Relaxed structures: AsSbSTe2

Sheets with different numbers of (0001) layers were taken from layered AsSbSTe2, stacked as in the bulk. Each sheet stands free in vacuum, and its atoms and in-plane lattice relaxed.

A sheet of AsSbSTe2 (R3m), 1 layer, relaxed in PBE+D3(BJ) (VASP):
5
Lattice="3.9982 0 0 -1.9991 3.4625 0 0 0 19.585" pbc="T T F"
Te 1.999 1.154 6.483
Sb 0 2.308 8.311
S 0 0 9.993
As 1.999 1.154 11.515
Te 0 2.308 13.105

A sheet of AsSbSTe2 (R3m), 2 layers, relaxed in PBE+D3(BJ) (VASP):
10
Lattice="4.0047 0 0 -2.0024 3.4682 0 0 0 29.067" pbc="T T F"
Te 2.002 1.156 6.47
Sb 0 2.312 8.294
S 0 0 9.97
As 2.002 1.156 11.485
Te 0 2.312 13.077
Te 0 0 15.99
Sb 2.002 1.156 17.824
S 0 2.312 19.497
As 0 0 21.017
Te 2.002 1.156 22.6

A sheet of AsSbSTe2 (R3m), 3 layers, relaxed in PBE+D3(BJ) (VASP):
15
Lattice="4.0073 0 0 -2.0037 3.4704 0 0 0 38.5489" pbc="T T F"
Te 2.004 1.157 6.456
Sb 0 2.314 8.28
S 0 0 9.954
As 2.004 1.157 11.468
Te 0 2.314 13.059
Te 0 0 15.974
Sb 2.004 1.157 17.806
S 0 2.314 19.475
As 0 0 20.989
Te 2.004 1.157 22.575
Te 0 2.314 25.49
Sb 0 0 27.324
S 2.004 1.157 28.994
As 0 2.314 30.513
Te 0 0 32.095
